Relaxed structures: TaTe2

In TaTe2, every Ta atom was replaced by V, Nb or W. Each began in the structure of TaTe2, and the atoms and the lattice relaxed within its symmetry.

TaTe2 (R3m), relaxed in r2SCAN+rVV10 (our DFT code):
{"group": "R3m", "cell": {"a": 3.686, "c": 20.887}, "sites": [["Ta", "3a", 0, 0, 0.0001], ["Te", "3a", 0, 0, 0.5799], ["Te", "3a", 0, 0, 0.7533]]}

TaTe2 (R3m), relaxed in LDA (SIESTA):
{"group": "R3m", "cell": {"a": 3.628, "c": 20.049}, "sites": [["Ta", "3a", 0, 0, 0.9999], ["Te", "3a", 0, 0, 0.2425], ["Te", "3a", 0, 0, 0.4244]]}

VTe2 (R3m), spin-polarized, relaxed in r2SCAN+rVV10 (our DFT code):
{"group": "R3m", "cell": {"a": 3.618, "c": 20.669}, "sites": [["Te", "3a", 0, 0, 0.25], ["Te", "3a", 0, 0, 0.4169], ["V", "3a", 0, 0, 0.9999]]}

NbTe2 (R3m), relaxed in r2SCAN+rVV10 (our DFT code):
{"group": "R3m", "cell": {"a": 3.69, "c": 20.686}, "sites": [["Nb", "3a", 0, 0, 0.9999], ["Te", "3a", 0, 0, 0.2456], ["Te", "3a", 0, 0, 0.4213]]}

WTe2 (R3m), relaxed in LDA (SIESTA):
{"group": "R3m", "cell": {"a": 3.508, "c": 20.68}, "sites": [["Te", "3a", 0, 0, 0.2454], ["Te", "3a", 0, 0, 0.4214], ["W", "3a", 0, 0, 0]]}

VTe2 (R3m), held on the lattice of TaTe2, spin-polarized, relaxed in r2SCAN+rVV10 (our DFT code):
{"group": "R3m", "cell": {"a": 3.686, "c": 20.883}, "sites": [["Te", "3a", 0, 0, 0.2515], ["Te", "3a", 0, 0, 0.4153], ["V", "3a", 0, 0, 0.9999]]}

VTe2 (R3m), held on the lattice of TaTe2, spin-polarized, relaxed in rVV10 (our DFT code):
{"group": "R3m", "cell": {"a": 3.737, "c": 20.94}, "sites": [["Te", "3a", 0, 0, 0.5836], ["Te", "3a", 0, 0, 0.7494], ["V", "3a", 0, 0, 0.0001]]}
